Relaxed structures: NbC

The outermost plane of Nb on both faces of a (110) film of NbC was replaced by Ti, V or W. The film has 16 atoms in its cell. They relaxed, at the in-plane lattice that an earlier step gave it.

A (110) film of NbC, about 13 Å thick, relaxed in PBEsol (VASP):
16
Lattice="3.1452 0 0 0 4.448 0 0 0 23.9995" pbc="T T F"
C 1.573 0 6.503
Nb 1.573 2.224 6.685
Nb 0 0 8.008
C 0 2.224 8.044
C 1.573 0 9.655
Nb 1.573 2.224 9.655
Nb 0 0 11.211
C 0 2.224 11.207
C 1.573 0 12.792
Nb 1.573 2.224 12.788
Nb 0 0 14.345
C 0 2.224 14.344
C 1.573 0 15.955
Nb 1.573 2.224 15.992
Nb 0 0 17.314
C 0 2.224 17.496

A (110) film of NbC, about 13 Å thick, with Ti for the outermost Nb, relaxed in PBEsol (VASP):
16
Lattice="3.1452 0 0 0 4.448 0 0 0 23.9927" pbc="T T F"
C 1.573 0 6.582
Ti 1.573 2.224 6.721
Nb 0 0 7.976
C 0 2.224 8.018
C 1.573 0 9.66
Nb 1.573 2.224 9.657
Nb 0 0 11.221
C 0 2.224 11.21
C 1.573 0 12.783
Nb 1.573 2.224 12.772
Nb 0 0 14.336
C 0 2.224 14.332
C 1.573 0 15.974
Nb 1.573 2.224 16.017
Ti 0 0 17.271
C 0 2.224 17.411

A (110) film of NbC, about 13 Å thick, with V for the outermost Nb, relaxed in PBEsol (VASP):
16
Lattice="3.1452 0 0 0 4.448 0 0 0 23.9927" pbc="T T F"
C 1.573 0 6.584
V 1.573 2.224 6.829
Nb 0 0 7.966
C 0 2.224 8.008
C 1.573 0 9.671
Nb 1.573 2.224 9.657
Nb 0 0 11.212
C 0 2.224 11.204
C 1.573 0 12.789
Nb 1.573 2.224 12.78
Nb 0 0 14.335
C 0 2.224 14.322
C 1.573 0 15.984
Nb 1.573 2.224 16.027
V 0 0 17.164
C 0 2.224 17.409

A (110) film of NbC, about 13 Å thick, with W for the outermost Nb, relaxed in PBEsol (VASP):
16
Lattice="3.1452 0 0 0 4.448 0 0 0 23.9927" pbc="T T F"
C 1.573 0 6.484
W 1.573 2.224 6.754
Nb 0 0 7.993
C 0 2.224 8.035
C 1.573 0 9.654
Nb 1.573 2.224 9.657
Nb 0 0 11.204
C 0 2.224 11.193
C 1.573 0 12.8
Nb 1.573 2.224 12.789
Nb 0 0 14.336
C 0 2.224 14.339
C 1.573 0 15.958
Nb 1.573 2.224 16
W 0 0 17.238
C 0 2.224 17.509
